Relaxed structures: Ca2Mg3Cu2

In Ca2Mg3Cu2, every Mg atom was replaced by Cd, In or Hg. Each began in the structure of Ca2Mg3Cu2, and the atoms and the lattice relaxed within its symmetry.

Ca2Mg3Cu2 (C2/m), relaxed in PBEsol (Quantum ESPRESSO):
{"group": "C2/m", "cell": {"a": 10.545, "b": 4.232, "c": 7.609, "beta": 114.43}, "sites": [["Ca", "4i", 0.1428, 0.5, 0.7875], ["Cu", "4i", 0.1419, 0.5, 0.2044], ["Mg", "2a", 0, 0, 0], ["Mg", "4i", 0.1364, 0, 0.4387]]}

Ca2Cd3Cu2 (C2/m), relaxed in PBEsol (Quantum ESPRESSO):
{"group": "C2/m", "cell": {"a": 10.053, "b": 4.323, "c": 7.312, "beta": 113.86}, "sites": [["Ca", "4i", 0.1405, 0.5, 0.7759], ["Cd", "2a", 0, 0, 0], ["Cd", "4i", 0.1328, 0, 0.4409], ["Cu", "4i", 0.1382, 0.5, 0.1972]]}

Ca2In3Cu2 (C2/m), relaxed in PBEsol (Quantum ESPRESSO):
{"group": "C2/m", "cell": {"a": 10.677, "b": 4.318, "c": 7.435, "beta": 117.46}, "sites": [["Ca", "4i", 0.1438, 0.5, 0.7838], ["Cu", "4i", 0.134, 0.5, 0.2026], ["In", "2a", 0, 0, 0], ["In", "4i", 0.1306, 0, 0.4485]]}

Ca2Hg3Cu2 (C2/m), relaxed in PBEsol (Quantum ESPRESSO):
{"group": "C2/m", "cell": {"a": 10.128, "b": 4.249, "c": 7.336, "beta": 112.99}, "sites": [["Ca", "4i", 0.1402, 0.5, 0.7721], ["Cu", "4i", 0.1399, 0.5, 0.2005], ["Hg", "2a", 0, 0, 0], ["Hg", "4i", 0.1301, 0, 0.4445]]}

Ca2In3Cu2 (C2/m), held on the lattice of Ca2Mg3Cu2, relaxed in r2SCAN (VASP):
{"group": "C2/m", "cell": {"a": 10.745, "b": 4.252, "c": 7.709, "beta": 114.93}, "sites": [["Ca", "4i", 0.1436, 0.5, 0.7858], ["Cu", "4i", 0.141, 0.5, 0.2131], ["In", "2a", 0, 0, 0], ["In", "4i", 0.1305, 0, 0.4456]]}

Ca2In3Cu2 (C2/m), held on the lattice of Ca2Mg3Cu2, relaxed in PBEsol (Quantum ESPRESSO):
{"group": "C2/m", "cell": {"a": 10.545, "b": 4.232, "c": 7.608, "beta": 114.43}, "sites": [["Ca", "4i", 0.1444, 0.5, 0.7869], ["Cu", "4i", 0.1417, 0.5, 0.212], ["In", "2a", 0, 0, 0], ["In", "4i", 0.1293, 0, 0.4456]]}
